Relaxed structures: MnAu2

In MnAu2, a fraction x of the Mn atoms was replaced by Ti. Every composition used one cell of 12 atoms with 4 of these sites, and the atoms and the lattice relaxed.

MnAu2 (I4/mmm), spin-polarized, relaxed in r2SCAN+rVV10:
{"group": "I4/mmm", "cell": {"a": 3.358, "c": 8.751}, "sites": [["Au", "4e", 0, 0, 0.3398], ["Mn", "2a", 0, 0, 0]]}

TiMn3Au8 (Immm), spin-polarized, relaxed in PBEsol (doubtful: it relaxed to a cell whose proportions differ from the given one's by over 8%):
{"group": "Immm", "cell": {"a": 4.758, "b": 8.569, "c": 9.526}, "sites": [["Au", "4g", 0, 0.3376, 0], ["Au", "4h", 0, 0.338, 0.5], ["Au", "8l", 0, 0.1614, 0.2496], ["Mn", "2c", 0, 0, 0.5], ["Mn", "4j", 0, 0.5, 0.2481], ["Ti", "2a", 0, 0, 0]]}

TiMnAu4 (Cmmm), spin-polarized, relaxed in r2SCAN:
{"group": "Cmmm", "cell": {"a": 4.837, "b": 8.598, "c": 4.86}, "sites": [["Au", "4i", 0, 0.339, 0], ["Au", "4j", 0, 0.1633, 0.5], ["Mn", "2a", 0, 0, 0], ["Ti", "2c", 0, 0.5, 0.5]]}

TiMnAu4 (Cmmm), spin-polarized, relaxed in PBEsol (doubtful: it relaxed to a cell whose proportions differ from the given one's by over 8%):
{"group": "Cmmm", "cell": {"a": 4.785, "b": 8.506, "c": 4.804}, "sites": [["Au", "4i", 0, 0.338, 0], ["Au", "4j", 0, 0.1634, 0.5], ["Mn", "2a", 0, 0, 0], ["Ti", "2c", 0, 0.5, 0.5]]}

TiMnAu4 (Cmmm), spin-polarized, relaxed in r2SCAN+rVV10:
{"group": "Cmmm", "cell": {"a": 4.809, "b": 8.569, "c": 4.831}, "sites": [["Au", "4i", 0, 0.3388, 0], ["Au", "4j", 0, 0.1633, 0.5], ["Mn", "2a", 0, 0, 0], ["Ti", "2c", 0, 0.5, 0.5]]}

TiMnAu4 (Cmmm), spin-polarized, relaxed in HSE06:
{"group": "Cmmm", "cell": {"a": 4.83, "b": 8.652, "c": 4.857}, "sites": [["Au", "4i", 0, 0.3395, 0], ["Au", "4j", 0, 0.1636, 0.5], ["Mn", "2a", 0, 0, 0], ["Ti", "2c", 0, 0.5, 0.5]]}

Ti3MnAu8 (Immm), spin-polarized, relaxed in PBEsol (doubtful: it relaxed to a cell whose proportions differ from the given one's by over 8%):
{"group": "Immm", "cell": {"a": 4.811, "b": 8.474, "c": 9.652}, "sites": [["Au", "4g", 0, 0.3363, 0], ["Au", "4h", 0, 0.3372, 0.5], ["Au", "8l", 0, 0.164, 0.2468], ["Mn", "2c", 0, 0, 0.5], ["Ti", "2a", 0, 0, 0], ["Ti", "4j", 0, 0.5, 0.2451]]}
